Relaxed structures: Y4InS3

In Y4InS3, every In atom was replaced by Al or Bi. Each began in the structure of Y4InS3, and the atoms and the lattice relaxed within its symmetry.

Y4InS3 (I4/mmm), relaxed in vdW-DF3-opt1 (Quantum ESPRESSO):
{"group": "I4/mmm", "cell": {"a": 5.673, "c": 11.294}, "sites": [["In", "2a", 0, 0, 0], ["S", "2b", 0, 0, 0.5], ["S", "4d", 0, 0.5, 0.25], ["Y", "4c", 0, 0.5, 0], ["Y", "4e", 0, 0, 0.26]]}

Y4InS3 (I4/mmm), relaxed in r2SCAN+SOC (our DFT code):
{"group": "I4/mmm", "cell": {"a": 5.733, "c": 11.425}, "sites": [["In", "2a", 0, 0, 0], ["S", "2b", 0, 0, 0.5], ["S", "4d", 0, 0.5, 0.25], ["Y", "4c", 0, 0.5, 0], ["Y", "4e", 0, 0, 0.2581]]}

Y4AlS3 (I4/mmm), relaxed in PBEsol (our DFT code):
{"group": "I4/mmm", "cell": {"a": 5.584, "c": 11.171}, "sites": [["Al", "2a", 0, 0, 0], ["S", "2b", 0, 0, 0.5], ["S", "4d", 0, 0.5, 0.25], ["Y", "4c", 0, 0.5, 0], ["Y", "4e", 0, 0, 0.2571]]}

Y4AlS3 (I4/mmm), relaxed in vdW-DF3-opt1 (Quantum ESPRESSO):
{"group": "I4/mmm", "cell": {"a": 5.604, "c": 11.218}, "sites": [["Al", "2a", 0, 0, 0], ["S", "2b", 0, 0, 0.5], ["S", "4d", 0, 0.5, 0.25], ["Y", "4c", 0, 0.5, 0], ["Y", "4e", 0, 0, 0.2565]]}

Y4AlS3 (I4/mmm), relaxed in r2SCAN+SOC (our DFT code):
{"group": "I4/mmm", "cell": {"a": 5.661, "c": 11.35}, "sites": [["Al", "2a", 0, 0, 0], ["S", "2b", 0, 0, 0.5], ["S", "4d", 0, 0.5, 0.25], ["Y", "4c", 0, 0.5, 0], ["Y", "4e", 0, 0, 0.2544]]}

Y4AlS3 (I4/mmm), relaxed in HSE06 (our DFT code):
{"group": "I4/mmm", "cell": {"a": 5.645, "c": 11.317}, "sites": [["Al", "2a", 0, 0, 0], ["S", "2b", 0, 0, 0.5], ["S", "4d", 0, 0.5, 0.25], ["Y", "4c", 0, 0.5, 0], ["Y", "4e", 0, 0, 0.2547]]}

Y4AlS3 (I4/mmm), relaxed in HSEsol (our DFT code):
{"group": "I4/mmm", "cell": {"a": 5.593, "c": 11.209}, "sites": [["Al", "2a", 0, 0, 0], ["S", "2b", 0, 0, 0.5], ["S", "4d", 0, 0.5, 0.25], ["Y", "4c", 0, 0.5, 0], ["Y", "4e", 0, 0, 0.2558]]}

Y4AlS3 (I4/mmm), relaxed in LDA (CP2K):
{"group": "I4/mmm", "cell": {"a": 5.518, "c": 11.042}, "sites": [["Al", "2a", 0, 0, 0], ["S", "2b", 0, 0, 0.5], ["S", "4d", 0, 0.5, 0.25], ["Y", "4c", 0, 0.5, 0], ["Y", "4e", 0, 0, 0.2572]]}

Y4BiS3 (I4/mmm), relaxed in PBEsol (our DFT code):
{"group": "I4/mmm", "cell": {"a": 5.713, "c": 11.316}, "sites": [["Bi", "2a", 0, 0, 0], ["S", "2b", 0, 0, 0.5], ["S", "4d", 0, 0.5, 0.25], ["Y", "4c", 0, 0.5, 0], ["Y", "4e", 0, 0, 0.266]]}

Y4BiS3 (I4/mmm), relaxed in vdW-DF3-opt1 (Quantum ESPRESSO):
{"group": "I4/mmm", "cell": {"a": 5.73, "c": 11.357}, "sites": [["Bi", "2a", 0, 0, 0], ["S", "2b", 0, 0, 0.5], ["S", "4d", 0, 0.5, 0.25], ["Y", "4c", 0, 0.5, 0], ["Y", "4e", 0, 0, 0.2658]]}

Y4BiS3 (I4/mmm), relaxed in r2SCAN+SOC (our DFT code):
{"group": "I4/mmm", "cell": {"a": 5.781, "c": 11.445}, "sites": [["Bi", "2a", 0, 0, 0], ["S", "2b", 0, 0, 0.5], ["S", "4d", 0, 0.5, 0.25], ["Y", "4c", 0, 0.5, 0], ["Y", "4e", 0, 0, 0.2656]]}

Y4BiS3 (I4/mmm), relaxed in HSE06 (our DFT code):
{"group": "I4/mmm", "cell": {"a": 5.767, "c": 11.4}, "sites": [["Bi", "2a", 0, 0, 0], ["S", "2b", 0, 0, 0.5], ["S", "4d", 0, 0.5, 0.25], ["Y", "4c", 0, 0.5, 0], ["Y", "4e", 0, 0, 0.2654]]}

Y4BiS3 (I4/mmm), relaxed in HSEsol (our DFT code):
{"group": "I4/mmm", "cell": {"a": 5.715, "c": 11.304}, "sites": [["Bi", "2a", 0, 0, 0], ["S", "2b", 0, 0, 0.5], ["S", "4d", 0, 0.5, 0.25], ["Y", "4c", 0, 0.5, 0], ["Y", "4e", 0, 0, 0.2652]]}

Y4BiS3 (I4/mmm), relaxed in LDA (CP2K):
{"group": "I4/mmm", "cell": {"a": 5.644, "c": 11.192}, "sites": [["Bi", "2a", 0, 0, 0], ["S", "2b", 0, 0, 0.5], ["S", "4d", 0, 0.5, 0.25], ["Y", "4c", 0, 0.5, 0], ["Y", "4e", 0, 0, 0.2653]]}

Y4AlS3 (I4/mmm), held on the lattice of Y4InS3, relaxed in r2SCAN (our DFT code):
{"group": "I4/mmm", "cell": {"a": 5.734, "c": 11.426}, "sites": [["Al", "2a", 0, 0, 0], ["S", "2b", 0, 0, 0.5], ["S", "4d", 0, 0.5, 0.25], ["Y", "4c", 0, 0.5, 0], ["Y", "4e", 0, 0, 0.254]]}

Y4AlS3 (I4/mmm), held on the lattice of Y4InS3, relaxed in PBEsol (our DFT code):
{"group": "I4/mmm", "cell": {"a": 5.656, "c": 11.253}, "sites": [["Al", "2a", 0, 0, 0], ["S", "2b", 0, 0, 0.5], ["S", "4d", 0, 0.5, 0.25], ["Y", "4c", 0, 0.5, 0], ["Y", "4e", 0, 0, 0.257]]}

Y4AlS3 (I4/mmm), held on the lattice of Y4InS3, relaxed in vdW-DF3-opt1 (Quantum ESPRESSO):
{"group": "I4/mmm", "cell": {"a": 5.673, "c": 11.294}, "sites": [["Al", "2a", 0, 0, 0], ["S", "2b", 0, 0, 0.5], ["S", "4d", 0, 0.5, 0.25], ["Y", "4c", 0, 0.5, 0], ["Y", "4e", 0, 0, 0.2563]]}

Y4AlS3 (I4/mmm), held on the lattice of Y4InS3, relaxed in r2SCAN+SOC (our DFT code):
{"group": "I4/mmm", "cell": {"a": 5.733, "c": 11.425}, "sites": [["Al", "2a", 0, 0, 0], ["S", "2b", 0, 0, 0.5], ["S", "4d", 0, 0.5, 0.25], ["Y", "4c", 0, 0.5, 0], ["Y", "4e", 0, 0, 0.254]]}

Y4AlS3 (I4/mmm), held on the lattice of Y4InS3, relaxed in HSE06 (our DFT code):
{"group": "I4/mmm", "cell": {"a": 5.721, "c": 11.396}, "sites": [["Al", "2a", 0, 0, 0], ["S", "2b", 0, 0, 0.5], ["S", "4d", 0, 0.5, 0.25], ["Y", "4c", 0, 0.5, 0], ["Y", "4e", 0, 0, 0.2543]]}

Y4AlS3 (I4/mmm), held on the lattice of Y4InS3, relaxed in HSEsol (our DFT code):
{"group": "I4/mmm", "cell": {"a": 5.665, "c": 11.288}, "sites": [["Al", "2a", 0, 0, 0], ["S", "2b", 0, 0, 0.5], ["S", "4d", 0, 0.5, 0.25], ["Y", "4c", 0, 0.5, 0], ["Y", "4e", 0, 0, 0.2554]]}

Y4AlS3 (I4/mmm), held on the lattice of Y4InS3, relaxed in LDA (CP2K):
{"group": "I4/mmm", "cell": {"a": 5.593, "c": 11.124}, "sites": [["Al", "2a", 0, 0, 0], ["S", "2b", 0, 0, 0.5], ["S", "4d", 0, 0.5, 0.25], ["Y", "4c", 0, 0.5, 0], ["Y", "4e", 0, 0, 0.257]]}
